Relaxed structures: Fe5Co2

Biaxial strain was applied to Fe5Co2 in the (001) plane. Positive strain is tensile. Indices refer to the conventional cell of the ordered crystal (Fmmm). On the cubic axes of the simpler crystal in which Fe and Co aren't told apart, (001) is of the type {110}. The atoms and the rest of the lattice relaxed, so that the only stress is the imposed one.

Fe5Co2 (Fmmm), -2.4% biaxial strain in the (001) plane, spin-polarized, relaxed in PBE:
{"group": "Fmmm", "cell": {"a": 2.769, "b": 3.933, "c": 28.611}, "sites": [["Co", "8i", 0, 0, 0.0711], ["Fe", "4b", 0, 0, 0.5], ["Fe", "8i", 0, 0, 0.214], ["Fe", "8i", 0, 0, 0.3578]]}

Fe5Co2 (Fmmm), -1.2% biaxial strain in the (001) plane, spin-polarized, relaxed in PBE:
{"group": "Fmmm", "cell": {"a": 2.803, "b": 3.981, "c": 28.392}, "sites": [["Co", "8i", 0, 0, 0.0711], ["Fe", "4b", 0, 0, 0.5], ["Fe", "8i", 0, 0, 0.214], ["Fe", "8i", 0, 0, 0.3578]]}

Fe5Co2 (Fmmm), +1.2% biaxial strain in the (001) plane, spin-polarized, relaxed in PBE:
{"group": "Fmmm", "cell": {"a": 2.871, "b": 4.078, "c": 27.912}, "sites": [["Co", "8i", 0, 0, 0.0711], ["Fe", "4b", 0, 0, 0.5], ["Fe", "8i", 0, 0, 0.214], ["Fe", "8i", 0, 0, 0.3578]]}

Fe5Co2 (Fmmm), +2.4% biaxial strain in the (001) plane, spin-polarized, relaxed in PBE:
{"group": "Fmmm", "cell": {"a": 2.905, "b": 4.126, "c": 27.649}, "sites": [["Co", "8i", 0, 0, 0.0712], ["Fe", "4b", 0, 0, 0.5], ["Fe", "8i", 0, 0, 0.2141], ["Fe", "8i", 0, 0, 0.3578]]}

Fe5Co2 (Fmmm), +2.4% biaxial strain in the (001) plane, other dimensions held, spin-polarized, relaxed in PBE:
{"group": "Fmmm", "cell": {"a": 2.905, "b": 4.126, "c": 28.16}, "sites": [["Co", "8i", 0, 0, 0.0711], ["Fe", "4b", 0, 0, 0.5], ["Fe", "8i", 0, 0, 0.214], ["Fe", "8i", 0, 0, 0.358]]}
